Relaxed structures: Pt3Ga3BC

In Pt3Ga3BC, every Ga atom was replaced by Al or In. Each began in the structure of Pt3Ga3BC, and the atoms and the lattice relaxed within its symmetry.

Pt3Al3BC (Amm2), held on the lattice of Pt3Ga3BC, relaxed in PBE (VASP):
{"group": "Amm2", "cell": {"a": 2.815, "b": 7.259, "c": 12.1}, "sites": [["Al", "2b", 0.5, 0, 0.79], ["Al", "4d", 0, 0.2133, 0.4143], ["B", "2b", 0.5, 0, 0.3281], ["C", "2a", 0, 0, 0.6591], ["Pt", "2a", 0, 0, 0.2028], ["Pt", "4e", 0.5, 0.2028, 0.5958]]}
